Relaxed structures: BaCuO2

The amount of N in BaCuO2 was varied, by putting it in place of one O atom (6-fold site) in cells of 32, 16 and 8 atoms. In each cell the atoms and the lattice relaxed.

N substituting for O (6-fold site) in BaCuO2 (Cmcm), 6.25% N, relaxed in r2SCAN (VASP):
32
Lattice="0 0 8.0326 7.9956 0.0025 -4.0163 2.0016 8.2543 -4.0163" pbc="T T T"
Cu 5.993 7.231 -5.02
Cu 8.001 1.021 -3.013
O 3.989 2.877 -3.012
O 8.009 2.894 -3.025
Ba 3.999 5.545 -3.02
Ba 7.997 5.55 -3.022
O 2.002 7.405 -3.011
O 5.995 7.387 -2.939
O 3.995 0.843 -1.004
O 8.001 0.858 -1.004
Ba 2.013 2.715 -1.004
Ba 5.994 2.745 -1.004
O 2.034 5.357 -1.004
N 5.997 5.392 -1.004
Cu 2.015 7.236 -1.004
Cu 5.995 7.241 -1.004
O 5.995 7.387 0.931
Cu 3.996 1.002 1.013
Cu 8.001 1.021 1.005
O 3.989 2.877 1.003
O 8.009 2.894 1.017
Ba 3.999 5.545 1.012
Ba 7.997 5.55 1.014
O 2.002 7.405 1.003
O 3.996 0.897 3.012
O 8.001 0.853 3.012
Ba 1.989 2.724 3.012
Ba 6 2.722 3.012
O 1.97 5.354 3.012
O 5.994 5.352 3.012
Cu 1.991 7.231 3.012
Cu 3.996 1.002 5.012

N substituting for O (6-fold site) in BaCuO2 (Cmcm), 6.25% N, relaxed in PBEsol (VASP):
32
Lattice="0 0 7.9879 7.9211 -0.0013 -3.9939 1.9789 8.1782 -3.9939" pbc="T T T"
Cu 5.935 7.155 -4.992
Cu 7.924 1.017 -2.996
O 3.951 2.872 -2.996
O 7.93 2.883 -3.007
Ba 3.958 5.489 -3.003
Ba 7.922 5.493 -3.005
O 1.983 7.333 -2.994
O 5.937 7.317 -2.938
O 3.955 0.837 -0.998
O 7.922 0.845 -0.998
Ba 1.991 2.691 -0.998
Ba 5.938 2.714 -0.998
O 2.013 5.285 -0.998
N 5.94 5.327 -0.998
Cu 1.994 7.156 -0.998
Cu 5.937 7.162 -0.998
O 5.937 7.317 0.941
Cu 3.956 1.005 1.005
Cu 7.924 1.017 0.999
O 3.951 2.872 1
O 7.93 2.883 1.01
Ba 3.958 5.489 1.006
Ba 7.922 5.493 1.008
O 1.983 7.333 0.997
O 7.926 0.842 2.995
O 3.956 0.884 2.995
Ba 1.969 2.697 2.995
Ba 5.943 2.694 2.995
O 1.95 5.285 2.995
O 5.937 5.285 2.995
Cu 1.972 7.153 2.995
Cu 3.956 1.005 4.986

N substituting for O (6-fold site) in BaCuO2 (Cmcm), 12.5% N, relaxed in r2SCAN (VASP):
16
Lattice="-4.0024 0 -4.0165 4.0024 0 -4.0165 -2.0012 -8.2737 0" pbc="T T T"
O 0 -0.86 -7.088
Cu -2.001 -7.266 -7.034
O -2.001 -5.392 -7.021
O -1.994 -7.43 -5.021
Ba -3.998 -5.557 -5.021
Ba -0.005 -5.542 -5.021
O 0 -2.903 -5.021
Cu 0.002 -1.026 -5.021
Cu -2.001 -7.266 -3.008
O -2.001 -5.392 -3.021
Ba -2.001 -2.725 -3.013
Ba 2.001 -2.725 -3.012
O 0 -0.86 -2.953
O -2.008 -7.382 -1.004
N -0.001 -2.852 -1.004
Cu -0.003 -1.01 -1.004

N substituting for O (6-fold site) in BaCuO2 (Cmcm), 12.5% N, relaxed in PBEsol (VASP):
16
Lattice="-3.9541 0.0003 -3.9958 3.9541 -0.0003 -3.9958 -1.9765 -8.2044 0" pbc="T T T"
Cu -1.976 -7.194 -6.994
O -1.976 -5.326 -6.985
O 0 -0.854 -7.035
O -1.971 -7.367 -4.995
Ba -3.95 -5.518 -4.995
Ba -0.003 -5.497 -4.995
O 0.002 -2.899 -4.995
Cu 0.003 -1.028 -4.995
Cu -1.976 -7.194 -2.996
O -1.976 -5.326 -3.005
Ba -1.977 -2.708 -2.998
Ba 1.977 -2.709 -2.996
O 0 -0.854 -2.955
O -1.982 -7.32 -0.999
N -0.001 -2.835 -0.999
Cu -0.003 -1.006 -0.999

N substituting for O (6-fold site) in BaCuO2 (Cmcm), 25% N, relaxed in r2SCAN (VASP):
8
Lattice="4.0389 0 0 0 0 4.0022 2.0194 -8.3101 0" pbc="T T T"
Cu 2.019 -7.298 1.001
O 2.019 -5.428 1.001
Ba 2.019 -2.75 1.001
O 4.039 -0.856 1.001
O 2.019 -7.441 3.002
Ba 4.039 -5.587 3.002
N 4.039 -2.857 3.002
Cu 4.039 -1.024 3.002

N substituting for O (6-fold site) in BaCuO2 (Cmcm), 25% N, relaxed in PBEsol (VASP):
8
Lattice="3.9767 0 0 0 0 3.9865 1.9884 -8.2458 0" pbc="T T T"
Cu 1.988 -7.23 0.997
O 1.988 -5.364 0.997
Ba 1.988 -2.737 0.997
O 3.977 -0.849 0.997
O 1.988 -7.385 2.99
Ba 3.977 -5.55 2.99
N 3.977 -2.845 2.99
Cu 3.977 -1.023 2.99
